Relaxed structures: Nb2Mn3Ge

In Nb2Mn3Ge, every Ge atom was replaced by Si or Sn. Each began in the structure of Nb2Mn3Ge, and the atoms and the lattice relaxed within its symmetry.

Nb2Mn3Ge (R-3m), spin-polarized, relaxed in BLYP (VASP):
{"group": "R-3m", "cell": {"a": 4.946, "c": 12.305}, "sites": [["Ge", "3a", 0, 0, 0], ["Mn", "9d", 0, 0.5, 0.5], ["Nb", "6c", 0, 0, 0.3775]]}

Nb2Mn3Ge (R-3m), spin-polarized, relaxed in r2SCAN+rVV10 (our DFT code):
{"group": "R-3m", "cell": {"a": 4.912, "c": 12.054}, "sites": [["Ge", "3a", 0, 0, 0], ["Mn", "9d", 0, 0.5, 0.5], ["Nb", "6c", 0, 0, 0.376]]}

Nb2Mn3Ge (R-3m), spin-polarized, relaxed in HISS (our DFT code) (doubtful):
{"group": "R-3m", "cell": {"a": 5.217, "c": 12.586}, "sites": [["Ge", "3a", 0, 0, 0], ["Mn", "9d", 0, 0.5, 0.5], ["Nb", "6c", 0, 0, 0.3712]]}

Nb2Mn3Ge (R-3m), spin-polarized, relaxed in HSE06 (our DFT code) (doubtful):
{"group": "R-3m", "cell": {"a": 5.211, "c": 12.525}, "sites": [["Ge", "3a", 0, 0, 0], ["Mn", "9d", 0, 0.5, 0.5], ["Nb", "6c", 0, 0, 0.3713]]}

Nb2Mn3Si (R-3m), spin-polarized, relaxed in PBEsol (our DFT code):
{"group": "R-3m", "cell": {"a": 4.79, "c": 11.773}, "sites": [["Mn", "9d", 0, 0.5, 0.5], ["Nb", "6c", 0, 0, 0.3766], ["Si", "3a", 0, 0, 0]]}

Nb2Mn3Si (R-3m), spin-polarized, relaxed in BLYP (VASP):
{"group": "R-3m", "cell": {"a": 4.916, "c": 12.051}, "sites": [["Mn", "9d", 0, 0.5, 0.5], ["Nb", "6c", 0, 0, 0.3762], ["Si", "3a", 0, 0, 0]]}

Nb2Mn3Si (R-3m), spin-polarized, relaxed in r2SCAN+rVV10 (our DFT code):
{"group": "R-3m", "cell": {"a": 4.861, "c": 11.855}, "sites": [["Mn", "9d", 0, 0.5, 0.5], ["Nb", "6c", 0, 0, 0.3755], ["Si", "3a", 0, 0, 0]]}

Nb2Mn3Si (R-3m), spin-polarized, relaxed in HSE06 (our DFT code) (doubtful):
{"group": "R-3m", "cell": {"a": 5.15, "c": 12.168}, "sites": [["Mn", "9d", 0, 0.5, 0.5], ["Nb", "6c", 0, 0, 0.3715], ["Si", "3a", 0, 0, 0]]}

Nb2Mn3Sn (R-3m), spin-polarized, relaxed in PBEsol (our DFT code):
{"group": "R-3m", "cell": {"a": 4.893, "c": 12.624}, "sites": [["Mn", "9d", 0, 0.5, 0.5], ["Nb", "6c", 0, 0, 0.3815], ["Sn", "3a", 0, 0, 0]]}

Nb2Mn3Sn (R-3m), spin-polarized, relaxed in BLYP (VASP):
{"group": "R-3m", "cell": {"a": 5.015, "c": 13.069}, "sites": [["Mn", "9d", 0, 0.5, 0.5], ["Nb", "6c", 0, 0, 0.3829], ["Sn", "3a", 0, 0, 0]]}

Nb2Mn3Sn (R-3m), spin-polarized, relaxed in r2SCAN+rVV10 (our DFT code):
{"group": "R-3m", "cell": {"a": 5.042, "c": 12.697}, "sites": [["Mn", "9d", 0, 0.5, 0.5], ["Nb", "6c", 0, 0, 0.3784], ["Sn", "3a", 0, 0, 0]]}

Nb2Mn3Sn (R-3m), spin-polarized, relaxed in HISS (our DFT code) (doubtful):
{"group": "R-3m", "cell": {"a": 5.288, "c": 13.232}, "sites": [["Mn", "9d", 0, 0.5, 0.5], ["Nb", "6c", 0, 0, 0.3689], ["Sn", "3a", 0, 0, 0]]}

Nb2Mn3Sn (R-3m), spin-polarized, relaxed in HSE06 (our DFT code) (doubtful):
{"group": "R-3m", "cell": {"a": 5.276, "c": 13.215}, "sites": [["Mn", "9d", 0, 0.5, 0.5], ["Nb", "6c", 0, 0, 0.3687], ["Sn", "3a", 0, 0, 0]]}

Nb2Mn3Sn (R-3m), held on the lattice of Nb2Mn3Ge, spin-polarized, relaxed in r2SCAN (our DFT code):
{"group": "R-3m", "cell": {"a": 4.935, "c": 12.091}, "sites": [["Mn", "9d", 0, 0.5, 0.5], ["Nb", "6c", 0, 0, 0.3781], ["Sn", "3a", 0, 0, 0]]}

Nb2Mn3Sn (R-3m), held on the lattice of Nb2Mn3Ge, spin-polarized, relaxed in PBEsol (our DFT code):
{"group": "R-3m", "cell": {"a": 4.814, "c": 11.969}, "sites": [["Mn", "9d", 0, 0.5, 0.5], ["Nb", "6c", 0, 0, 0.3797], ["Sn", "3a", 0, 0, 0]]}

Nb2Mn3Sn (R-3m), held on the lattice of Nb2Mn3Ge, spin-polarized, relaxed in BLYP (VASP):
{"group": "R-3m", "cell": {"a": 4.945, "c": 12.306}, "sites": [["Mn", "9d", 0, 0.5, 0.5], ["Nb", "6c", 0, 0, 0.38], ["Sn", "3a", 0, 0, 0]]}

Nb2Mn3Sn (R-3m), held on the lattice of Nb2Mn3Ge, spin-polarized, relaxed in r2SCAN+rVV10 (our DFT code):
{"group": "R-3m", "cell": {"a": 4.912, "c": 12.054}, "sites": [["Mn", "9d", 0, 0.5, 0.5], ["Nb", "6c", 0, 0, 0.3782], ["Sn", "3a", 0, 0, 0]]}

Nb2Mn3Sn (R-3m), held on the lattice of Nb2Mn3Ge, spin-polarized, relaxed in HISS (our DFT code) (doubtful):
{"group": "R-3m", "cell": {"a": 5.23, "c": 12.532}, "sites": [["Mn", "9d", 0, 0.5, 0.5], ["Nb", "6c", 0, 0, 0.3728], ["Sn", "3a", 0, 0, 0]]}

Nb2Mn3Sn (R-3m), held on the lattice of Nb2Mn3Ge, spin-polarized, relaxed in HSE06 (our DFT code) (doubtful):
{"group": "R-3m", "cell": {"a": 5.195, "c": 12.467}, "sites": [["Mn", "9d", 0, 0.5, 0.5], ["Nb", "6c", 0, 0, 0.3726], ["Sn", "3a", 0, 0, 0]]}
